Relaxed structures: SiC

Biaxial strain was applied to SiC in the (0001) plane. Positive strain is tensile. The atoms and the rest of the lattice relaxed, so that the only stress is the imposed one.

SiC (P3m1), +1% biaxial strain in the (0001) plane, relaxed in PBE (GPAW):
{"group": "P3m1", "cell": {"a": 3.131, "c": 35.415}, "sites": [["C", "1a", 0, 0, 0.1965], ["C", "1a", 0, 0, 0.4821], ["C", "1a", 0, 0, 0.6251], ["C", "1a", 0, 0, 0.9108], ["C", "1b", "1/3", "2/3", 0.0538], ["C", "1b", "1/3", "2/3", 0.2678], ["C", "1b", "1/3", "2/3", 0.4108], ["C", "1b", "1/3", "2/3", 0.6965], ["C", "1b", "1/3", "2/3", 0.8394], ["C", "1c", "2/3", "1/3", 0.1251], ["C", "1c", "2/3", "1/3", 0.3395], ["C", "1c", "2/3", "1/3", 0.5538], ["C", "1c", "2/3", "1/3", 0.7681], ["C", "1c", "2/3", "1/3", 0.9821], ["Si", "1a", 0, 0, 0.1427], ["Si", "1a", 0, 0, 0.4284], ["Si", "1a", 0, 0, 0.5714], ["Si", "1a", 0, 0, 0.8571], ["Si", "1b", "1/3", "2/3", 0.2141], ["Si", "1b", "1/3", "2/3", 0.3571], ["Si", "1b", "1/3", "2/3", 0.6427], ["Si", "1b", "1/3", "2/3", 0.7857], ["Si", "1b", "1/3", "2/3", 0.9999], ["Si", "1c", "2/3", "1/3", 0.0714], ["Si", "1c", "2/3", "1/3", 0.2856], ["Si", "1c", "2/3", "1/3", 0.4999], ["Si", "1c", "2/3", "1/3", 0.7142], ["Si", "1c", "2/3", "1/3", 0.9284]]}

SiC (P3m1), +2% biaxial strain in the (0001) plane, relaxed in PBE (GPAW):
{"group": "P3m1", "cell": {"a": 3.162, "c": 35.348}, "sites": [["C", "1a", 0, 0, 0.1965], ["C", "1a", 0, 0, 0.4822], ["C", "1a", 0, 0, 0.6252], ["C", "1a", 0, 0, 0.9109], ["C", "1b", "1/3", "2/3", 0.0539], ["C", "1b", "1/3", "2/3", 0.2679], ["C", "1b", "1/3", "2/3", 0.4109], ["C", "1b", "1/3", "2/3", 0.6965], ["C", "1b", "1/3", "2/3", 0.8395], ["C", "1c", "2/3", "1/3", 0.1252], ["C", "1c", "2/3", "1/3", 0.3396], ["C", "1c", "2/3", "1/3", 0.5539], ["C", "1c", "2/3", "1/3", 0.7682], ["C", "1c", "2/3", "1/3", 0.9822], ["Si", "1a", 0, 0, 0.1427], ["Si", "1a", 0, 0, 0.4283], ["Si", "1a", 0, 0, 0.5713], ["Si", "1a", 0, 0, 0.857], ["Si", "1b", "1/3", "2/3", 0.214], ["Si", "1b", "1/3", "2/3", 0.357], ["Si", "1b", "1/3", "2/3", 0.6427], ["Si", "1b", "1/3", "2/3", 0.7856], ["Si", "1b", "1/3", "2/3", 0.9998], ["Si", "1c", "2/3", "1/3", 0.0713], ["Si", "1c", "2/3", "1/3", 0.2855], ["Si", "1c", "2/3", "1/3", 0.4998], ["Si", "1c", "2/3", "1/3", 0.7142], ["Si", "1c", "2/3", "1/3", 0.9283]]}

SiC (P3m1), +3% biaxial strain in the (0001) plane, relaxed in PBE (GPAW):
{"group": "P3m1", "cell": {"a": 3.193, "c": 35.285}, "sites": [["C", "1a", 0, 0, 0.1966], ["C", "1a", 0, 0, 0.4823], ["C", "1a", 0, 0, 0.6252], ["C", "1a", 0, 0, 0.9109], ["C", "1b", "1/3", "2/3", 0.0539], ["C", "1b", "1/3", "2/3", 0.2679], ["C", "1b", "1/3", "2/3", 0.4109], ["C", "1b", "1/3", "2/3", 0.6966], ["C", "1b", "1/3", "2/3", 0.8395], ["C", "1c", "2/3", "1/3", 0.1252], ["C", "1c", "2/3", "1/3", 0.3396], ["C", "1c", "2/3", "1/3", 0.554], ["C", "1c", "2/3", "1/3", 0.7683], ["C", "1c", "2/3", "1/3", 0.9823], ["Si", "1a", 0, 0, 0.1426], ["Si", "1a", 0, 0, 0.4283], ["Si", "1a", 0, 0, 0.5713], ["Si", "1a", 0, 0, 0.8569], ["Si", "1b", "1/3", "2/3", 0.214], ["Si", "1b", "1/3", "2/3", 0.3569], ["Si", "1b", "1/3", "2/3", 0.6426], ["Si", "1b", "1/3", "2/3", 0.7856], ["Si", "1b", "1/3", "2/3", 0.9998], ["Si", "1c", "2/3", "1/3", 0.0712], ["Si", "1c", "2/3", "1/3", 0.2855], ["Si", "1c", "2/3", "1/3", 0.4998], ["Si", "1c", "2/3", "1/3", 0.7141], ["Si", "1c", "2/3", "1/3", 0.9283]]}

SiC (P3m1), +3% biaxial strain in the (0001) plane, other dimensions held, relaxed in PBE (GPAW):
{"group": "P3m1", "cell": {"a": 3.193, "c": 35.486}, "sites": [["C", "1a", 0, 0, 0.1966], ["C", "1a", 0, 0, 0.4822], ["C", "1a", 0, 0, 0.6252], ["C", "1a", 0, 0, 0.9109], ["C", "1b", "1/3", "2/3", 0.0539], ["C", "1b", "1/3", "2/3", 0.2679], ["C", "1b", "1/3", "2/3", 0.4109], ["C", "1b", "1/3", "2/3", 0.6965], ["C", "1b", "1/3", "2/3", 0.8395], ["C", "1c", "2/3", "1/3", 0.1252], ["C", "1c", "2/3", "1/3", 0.3396], ["C", "1c", "2/3", "1/3", 0.5539], ["C", "1c", "2/3", "1/3", 0.7682], ["C", "1c", "2/3", "1/3", 0.9822], ["Si", "1a", 0, 0, 0.1426], ["Si", "1a", 0, 0, 0.4283], ["Si", "1a", 0, 0, 0.5713], ["Si", "1a", 0, 0, 0.857], ["Si", "1b", "1/3", "2/3", 0.214], ["Si", "1b", "1/3", "2/3", 0.357], ["Si", "1b", "1/3", "2/3", 0.6426], ["Si", "1b", "1/3", "2/3", 0.7856], ["Si", "1b", "1/3", "2/3", 0.9998], ["Si", "1c", "2/3", "1/3", 0.0713], ["Si", "1c", "2/3", "1/3", 0.2855], ["Si", "1c", "2/3", "1/3", 0.4998], ["Si", "1c", "2/3", "1/3", 0.7141], ["Si", "1c", "2/3", "1/3", 0.9283]]}
